Relaxed structures: InGa2As3

Films of InGa2As3 with (010) faces were cut to different thicknesses. Each has the bulk's composition, and bare surfaces. Indices refer to the conventional cell of the ordered crystal (Cmc21). On the hexagonal axes of the simpler crystal in which Ga and In aren't told apart, (010) is of the type {10-10}. The in-plane lattice was held at the bulk's, and all atoms relaxed.

InGa2As3 (Cmc21), relaxed in r2SCAN (VASP):
{"group": "Cmc2_1", "cell": {"a": 12.29, "b": 7.099, "c": 6.74}, "sites": [["As", "4a", 0, 0.3144, 0.1145], ["As", "8b", 0.176, 0.1583, 0.6398], ["Ga", "8b", 0.1694, 0.1632, 0.0062], ["In", "4a", 0, 0.3287, 0.5054]]}

The (010) surface of InGa2As3 (Cmc21), 3.5 Å film, relaxed in r2SCAN (VASP):
12
Lattice="12.2921 0 0 0 6.7417 0 0 0 14.2992" pbc="T T F"
As 6.146 4.261 6.243
As 2.163 4.469 6.231
As 10.129 4.469 6.231
In 0 3.275 7.039
Ga 4.097 3.264 7.032
Ga 8.195 3.264 7.032
Ga 2.049 6.635 7.267
In 6.146 6.646 7.26
Ga 10.243 6.635 7.267
As 0 0.89 8.056
As 3.983 1.098 8.069
As 8.309 1.098 8.069

The (010) surface of InGa2As3 (Cmc21), 3.5 Å film, relaxed in PBEsol (VASP):
12
Lattice="12.2665 0 0 0 6.7256 0 0 0 14.2992" pbc="T T F"
As 6.133 4.257 6.208
As 2.155 4.46 6.201
As 10.111 4.46 6.201
In 0 3.263 7.031
Ga 4.088 3.254 7.021
Ga 8.178 3.254 7.021
Ga 2.045 6.616 7.278
In 6.133 6.626 7.268
Ga 10.222 6.616 7.278
As 0 0.894 8.091
As 3.978 1.098 8.098
As 8.289 1.098 8.098

The (010) surface of InGa2As3 (Cmc21), 7.1 Å film, relaxed in r2SCAN (VASP):
24
Lattice="12.2921 0 0 0 6.7417 0 0 0 17.8421" pbc="T T F"
As 2.181 4.31 6.237
As 10.111 4.31 6.237
As 6.146 4.057 6.366
Ga 2.059 6.505 7.108
In 6.146 6.512 7.092
Ga 10.233 6.505 7.108
As 0 0.912 7.647
In 0 3.607 7.552
Ga 4.08 3.591 7.631
Ga 8.213 3.591 7.631
As 3.985 1.053 7.825
As 8.307 1.053 7.825
As 3.985 4.424 10.018
As 8.307 4.424 10.018
Ga 4.08 0.22 10.211
Ga 8.213 0.22 10.211
As 0 4.283 10.195
In 0 0.236 10.29
Ga 2.059 3.134 10.735
Ga 10.233 3.134 10.735
In 6.146 3.142 10.75
As 6.146 0.687 11.476
As 2.181 0.939 11.605
As 10.111 0.939 11.605

The (010) surface of InGa2As3 (Cmc21), 7.1 Å film, relaxed in PBEsol (VASP):
24
Lattice="12.2665 0 0 0 6.7256 0 0 0 17.8421" pbc="T T F"
As 2.174 4.282 6.237
As 10.093 4.282 6.237
As 6.133 4.034 6.362
Ga 2.056 6.474 7.132
In 6.133 6.481 7.119
Ga 10.21 6.474 7.132
As 0 0.924 7.637
In 0 3.62 7.584
Ga 4.073 3.601 7.651
Ga 8.193 3.601 7.651
As 3.98 1.061 7.82
As 8.286 1.061 7.82
As 3.98 4.424 10.022
As 8.286 4.424 10.022
Ga 4.073 0.238 10.191
Ga 8.193 0.238 10.191
As 0 4.287 10.205
In 0 0.257 10.258
Ga 2.056 3.111 10.71
In 6.133 3.118 10.724
Ga 10.21 3.111 10.71
As 6.133 0.671 11.481
As 2.174 0.92 11.605
As 10.093 0.92 11.605

The (010) surface of InGa2As3 (Cmc21), 10.6 Å film, relaxed in r2SCAN (VASP):
36
Lattice="12.2921 0 0 0 6.7417 0 0 0 21.385" pbc="T T F"
As 2.184 4.257 6.245
As 10.108 4.257 6.245
As 6.146 4.024 6.383
Ga 2.067 6.453 7.088
In 6.146 6.481 7.083
Ga 10.226 6.453 7.088
As 0 0.876 7.587
In 0 3.567 7.573
Ga 4.082 3.571 7.657
Ga 8.21 3.571 7.657
As 3.981 1.034 7.809
As 8.311 1.034 7.809
As 3.989 4.379 10.008
As 8.303 4.379 10.008
Ga 4.072 0.117 10.133
Ga 8.22 0.117 10.133
In 0 0.115 10.172
As 0 4.211 10.167
As 6.146 0.84 11.218
In 6.146 3.486 11.213
Ga 2.074 3.488 11.252
Ga 10.218 3.488 11.252
As 2.157 1.008 11.377
As 10.135 1.008 11.377
As 2.165 4.405 13.576
As 10.127 4.405 13.576
Ga 2.064 0.2 13.727
Ga 10.228 0.2 13.727
In 6.146 0.196 13.812
As 6.146 4.247 13.798
In 0 3.11 14.302
Ga 4.079 3.082 14.297
Ga 8.213 3.082 14.297
As 0 0.653 15.002
As 3.962 0.886 15.14
As 8.33 0.886 15.14

The (010) surface of InGa2As3 (Cmc21), 10.6 Å film, relaxed in PBEsol (VASP):
36
Lattice="12.2665 0 0 0 6.7256 0 0 0 21.385" pbc="T T F"
As 2.182 4.234 6.24
As 10.085 4.234 6.24
As 6.133 4.007 6.381
Ga 2.064 6.43 7.105
Ga 10.203 6.43 7.105
In 6.133 6.452 7.124
As 0 0.885 7.585
In 0 3.573 7.582
Ga 4.075 3.573 7.67
Ga 8.191 3.573 7.67
As 3.973 1.038 7.82
As 8.293 1.038 7.82
As 3.985 4.367 10.013
As 8.281 4.367 10.013
Ga 4.064 0.115 10.135
Ga 8.202 0.115 10.135
In 0 0.118 10.156
As 0 4.204 10.162
As 6.133 0.841 11.223
In 6.133 3.48 11.229
Ga 2.069 3.478 11.25
Ga 10.198 3.478 11.25
As 2.148 1.005 11.372
As 10.118 1.005 11.372
As 2.16 4.401 13.565
As 10.107 4.401 13.565
Ga 2.058 0.21 13.715
Ga 10.208 0.21 13.715
In 6.133 0.211 13.803
As 6.133 4.248 13.8
In 0 3.09 14.261
Ga 4.07 3.067 14.28
Ga 8.197 3.067 14.28
As 0 0.644 15.004
As 3.952 0.871 15.145
As 8.315 0.871 15.145
